Relaxed structures: ZnS

In ZnS, one Zn atom in 18 was replaced by Si, Ni or Se. All runs used one cell of 36 atoms, in which the atoms and the lattice relaxed.

Si substituting for Zn in ZnS (P63mc), 1 in 18, relaxed in r2SCAN (VASP):
{"group": "R3m", "cell": {"a": 11.39, "c": 19.076}, "sites": [["S", "3a", 0, 0, 0.0406], ["S", "3a", 0, 0, 0.3461], ["S", "3a", 0, 0, 0.6758], ["S", "9b", 0.2197, 0.4395, 0.8514], ["S", "9b", 0.2216, 0.4431, 0.1787], ["S", "9b", 0.2219, 0.1109, 0.8396], ["S", "18c", 0.0034, 0.3353, 0.6791], ["Si", "3a", 0, 0, 0.8933], ["Zn", "3a", 0, 0, 0.2207], ["Zn", "3a", 0, 0, 0.5526], ["Zn", "9b", 0.2204, 0.4408, 0.7286], ["Zn", "9b", 0.2217, 0.4433, 0.3832], ["Zn", "9b", 0.2219, 0.4439, 0.0546], ["Zn", "18c", 0.0033, 0.334, 0.5561]]}

Si substituting for Zn in ZnS (P63mc), 1 in 18, relaxed in PBEsol (Quantum ESPRESSO):
{"group": "R3m", "cell": {"a": 11.329, "c": 18.895}, "sites": [["S", "3a", 0, 0, 0.036], ["S", "3a", 0, 0, 0.3464], ["S", "3a", 0, 0, 0.6766], ["S", "9b", 0.2203, 0.4407, 0.8509], ["S", "9b", 0.2208, 0.4417, 0.5068], ["S", "9b", 0.2217, 0.4434, 0.1789], ["S", "18c", 0.0031, 0.3355, 0.6792], ["Si", "3a", 0, 0, 0.8945], ["Zn", "3a", 0, 0, 0.2216], ["Zn", "3a", 0, 0, 0.553], ["Zn", "9b", 0.2202, 0.4405, 0.7281], ["Zn", "9b", 0.2214, 0.4428, 0.3836], ["Zn", "9b", 0.222, 0.444, 0.0549], ["Zn", "18c", 0.0027, 0.3335, 0.556]]}

Ni substituting for Zn in ZnS (P63mc), 1 in 18, spin-polarized, relaxed in r2SCAN (VASP):
{"group": "R3m", "cell": {"a": 11.402, "c": 18.662}, "sites": [["Ni", "3a", 0, 0, 0.8854], ["S", "3a", 0, 0, 0.0082], ["S", "3a", 0, 0, 0.3472], ["S", "3a", 0, 0, 0.6812], ["S", "9b", 0.2199, 0.1099, 0.8491], ["S", "9b", 0.2217, 0.1108, 0.1795], ["S", "9b", 0.2221, 0.1111, 0.5141], ["S", "18c", 0, 0.3338, 0.0141], ["Zn", "3a", 0, 0, 0.2224], ["Zn", "3a", 0, 0, 0.5562], ["Zn", "9b", 0.2198, 0.1099, 0.0541], ["Zn", "9b", 0.222, 0.111, 0.7238], ["Zn", "9b", 0.2222, 0.4444, 0.0558], ["Zn", "18c", 0.0007, 0.3337, 0.8891]]}

Ni substituting for Zn in ZnS (P63mc), 1 in 18, spin-polarized, relaxed in PBEsol (Quantum ESPRESSO):
{"group": "R3m", "cell": {"a": 11.315, "c": 18.533}, "sites": [["Ni", "3a", 0, 0, 0.8867], ["S", "3a", 0, 0, 0.0077], ["S", "3a", 0, 0, 0.347], ["S", "3a", 0, 0, 0.681], ["S", "9b", 0.2168, 0.1084, 0.8494], ["S", "9b", 0.2219, 0.111, 0.1795], ["S", "9b", 0.2221, 0.1111, 0.5139], ["S", "18c", 0.0006, 0.3335, 0.3474], ["Zn", "3a", 0, 0, 0.2223], ["Zn", "3a", 0, 0, 0.5561], ["Zn", "9b", 0.2198, 0.1099, 0.0542], ["Zn", "9b", 0.2217, 0.1108, 0.7241], ["Zn", "9b", 0.2222, 0.4444, 0.0556], ["Zn", "18c", 0.0007, 0.334, 0.5556]]}

Se substituting for Zn in ZnS (P63mc), 1 in 18, relaxed in r2SCAN (VASP):
{"group": "R3m", "cell": {"a": 11.445, "c": 19.054}, "sites": [["S", "3a", 0, 0, 0.0255], ["S", "3a", 0, 0, 0.3487], ["S", "3a", 0, 0, 0.6769], ["S", "9b", 0.2113, 0.4227, 0.5079], ["S", "9b", 0.2212, 0.4424, 0.8512], ["S", "9b", 0.2216, 0.4432, 0.1806], ["S", "18c", 0.0032, 0.3361, 0.6813], ["Se", "3a", 0, 0, 0.8528], ["Zn", "3a", 0, 0, 0.2241], ["Zn", "3a", 0, 0, 0.5542], ["Zn", "9b", 0.217, 0.1085, 0.0608], ["Zn", "9b", 0.221, 0.442, 0.3838], ["Zn", "9b", 0.2219, 0.4438, 0.0566], ["Zn", "18c", 0.0013, 0.3366, 0.8927]]}

Se substituting for Zn in ZnS (P63mc), 1 in 18, relaxed in PBEsol (Quantum ESPRESSO):
{"group": "R3m", "cell": {"a": 11.365, "c": 18.923}, "sites": [["S", "3a", 0, 0, 0.0229], ["S", "3a", 0, 0, 0.3486], ["S", "3a", 0, 0, 0.6781], ["S", "9b", 0.2111, 0.4221, 0.5081], ["S", "9b", 0.2215, 0.4429, 0.8506], ["S", "9b", 0.2218, 0.4437, 0.1807], ["S", "18c", 0.0032, 0.3363, 0.6814], ["Se", "3a", 0, 0, 0.8525], ["Zn", "3a", 0, 0, 0.2242], ["Zn", "3a", 0, 0, 0.5555], ["Zn", "9b", 0.2165, 0.1082, 0.0601], ["Zn", "9b", 0.2206, 0.4411, 0.3843], ["Zn", "9b", 0.2219, 0.4438, 0.0567], ["Zn", "18c", 0.0018, 0.3372, 0.8928]]}
